Relaxed structures: TaSbO5

In TaSbO5, every O atom was replaced by S or Se. Each began in the structure of TaSbO5, and the atoms and the lattice relaxed within its symmetry.

TaSbS5 (P2/m), unstable to distortion according to a learned potential, relaxed in PBEsol (VASP):
{"group": "P2/m", "cell": {"a": 7.924, "b": 4.318, "c": 9.429, "beta": 90.41}, "sites": [["S", "1a", 0, 0, 0], ["S", "1g", 0.5, 0, 0.5], ["S", "2m", 0.1038, 0, 0.6246], ["S", "2m", 0.3904, 0, 0.1623], ["S", "2n", 0.1752, 0.5, 0.3083], ["S", "2n", 0.433, 0.5, 0.8364], ["Sb", "2m", 0.2612, 0, 0.8671], ["Ta", "2m", 0.232, 0, 0.3936]]}

TaSbSe5 (P2/m), unstable to distortion according to a learned potential, relaxed in PBEsol (VASP):
{"group": "P2/m", "cell": {"a": 8.306, "b": 4.539, "c": 10.136, "beta": 90.05}, "sites": [["Sb", "2m", 0.2565, 0, 0.6435], ["Se", "1c", 0, 0, 0.5], ["Se", "1d", 0.5, 0, 0], ["Se", "2m", 0.1024, 0, 0.879], ["Se", "2m", 0.3789, 0, 0.3352], ["Se", "2n", 0.168, 0.5, 0.1896], ["Se", "2n", 0.4372, 0.5, 0.6663], ["Ta", "2m", 0.2358, 0, 0.1049]]}
